Computed properties of Li2AcBS4 (I-42m)

The starting structure is a calculated one from the Alexandria database (agm004851471).

We optimised the atoms and lattice with plane-wave HSE06 in our DFT code, keeping the symmetry. We then ran MS0 (VASP) on the result. For comparison we relaxed it with r2SCAN (our DFT code) and the machine-learned potential PET-MAD-S 1.6.

Computing times, on virtual CPUs of a shared AMD EPYC server
Method | k-points | One run
HSE06 (our DFT code) | 5×5×5 | 2.2 min on 2 CPUs
HSE06 (VASP) | 3×3×3 | not given
r2SCAN (our DFT code) | 5×5×5 | 39 s on 1 CPU
MS0 (VASP) | 5×5×5 | not given
r2SCAN+D3(BJ)-ATM (our DFT code) | 5×5×5 | 22 s on 1 CPU
PET-MAD-S 1.6 | n/a | under 1 s on 1 CPU
One run is the wall time to compute the 8-atom cell from scratch, at fixed geometry with those k-points, plus any analysis of its bands, orbitals and charges, which differs between methods. Semilocal runs correct the energies, forces and stresses of HSE06 (VASP) for a coarse k-mesh, and a single run's time leaves them out.

Spin-orbit coupling is left out of the properties listed below, though the crystal holds Ac. The formation energy's elemental references include the S8 molecule. MS0 is the first meta-GGA “made simple”. MS0 typically makes a semiconductor's gap 0.6 eV too narrow.

The crystal is tetragonal, I-42m (No. 121), with a = 6.333 Å, c = 7.493 Å. Its sites are Li 4d (0, 1/2, 1/4); B 2b (0, 0, 1/2); S 8i (0.178, 0.178, 0.353); Ac 2a (0, 0, 0). B has 4 S at 1.94 Å.

Property | Method and value
Band gap (eV) | HSE06 gives 2.81, r2SCAN gives 2.28, MS0 gives 2.53
Formation energy (eV/atom) | HSE06 gives −1.490, r2SCAN gives −1.560, PET-MAD-S 1.6 gives −1.535
Volume per atom (Å³) | HSE06 gives 18.78, r2SCAN gives 18.98, PET-MAD-S 1.6 gives 18.98
Bulk modulus (GPa) | PET-MAD-S 1.6 gives 64
Harmonic-mean electron mass (m_e) | r2SCAN gives 0.444, MS0 gives 0.453
Harmonic-mean hole mass (m_e) | r2SCAN gives 0.79, MS0 gives 0.80
Shear modulus (GPa) | PET-MAD-S 1.6 gives 37
Debye temperature from elasticity (K) | PET-MAD-S 1.6 gives 368
Highest TO phonon at Γ (cm⁻¹) | PET-MAD-S 1.6 gives 621

In HSE06 the gap is direct.

At 0 K, PBEsol in our DFT code finds no imaginary vibration at the zone centre.